Monoclinic Ca2SiTe4 from first principles

Ca2SiTe4 was derived from Sr2SiS4 (P21/m) by replacing Sr by Ca, then replacing S by Te.

Method
Structure relaxed by HSE06 in the program VASP. Relaxed separately: r2SCAN (VASP) and the machine-learned potential MACE-MPA-0+D3(BJ).

Computing times, on virtual CPUs of a shared Intel Xeon server
Method | k-points | One run
HSE06 (VASP) | 2×2×2 | 6.7 min on 8 CPUs
r2SCAN (VASP) | 4×4×3 | 4 min on 4 CPUs
revTPSS (VASP) | 4×4×3 | 8.5 min on 2 CPUs
TM (VASP) | 4×4×3 | 40 min on 2 CPUs
M06 (VASP) | 2×2×2 | 5.7 min on 8 CPUs
MACE-MPA-0+D3(BJ) | n/a | under 1 s on 1 CPU
One run is the wall time to compute the 14-atom cell from scratch, at fixed geometry with those k-points, plus any analysis of its bands, orbitals and charges, which differs between methods. Semilocal runs correct the energies, forces and stresses of HSE06 (VASP) for a coarse k-mesh, and a single run's time leaves them out.

A machine-learned potential finds that this structure, once disturbed, distorts and gains at least 26 meV per atom. Spin-orbit coupling is left out of the properties listed below, though the crystal holds Te. The HSE06 k-mesh is coarse, which can put its gap about 0.05 eV off.

Properties
Property | Method and value
Band gap (eV) | HSE06 gives 1.23, r2SCAN gives 0.90
Formation energy (eV/atom) | HSE06 gives −0.986, r2SCAN gives −1.025, MACE-MPA-0+D3(BJ) gives −0.897
Volume per atom (Å³) | HSE06 gives 32.24, r2SCAN gives 32.46, MACE-MPA-0+D3(BJ) gives 30.48
Harmonic-mean hole mass (m_e) | r2SCAN gives 0.43

In HSE06 the valence edge is mainly Te p; the conduction edge is mainly Te p and Si s. M06 typically makes a semiconductor's gap 0.5 eV too wide. The hybrid M06 in the program VASP disagrees on the band gap, giving 1.77 eV. PBEsol in the program VASP disagrees on the band gap, giving 0.37 eV.

Stability
At 0 K, MACE-MPA-0+D3(BJ) finds it unstable, with imaginary vibration at the zone centre (down to 47i cm⁻¹).

Structure
{"space_group": "P21/m (No. 11)", "abc_angstrom": [7.318, 7.579, 8.505], "angles": [90, 106.88, 90], "sites": [["Si", "2e", 0.758, 0.25, 0.1883], ["Te", "2e", 0.5815, 0.25, 0.3978], ["Te", "2e", 0.4248, 0.75, 0.1074], ["Te", "4f", 0.0076, 0.0006, 0.7533], ["Ca", "2e", 0.2416, 0.25, 0.0631], ["Ca", "2e", 0.2195, 0.25, 0.5522]]}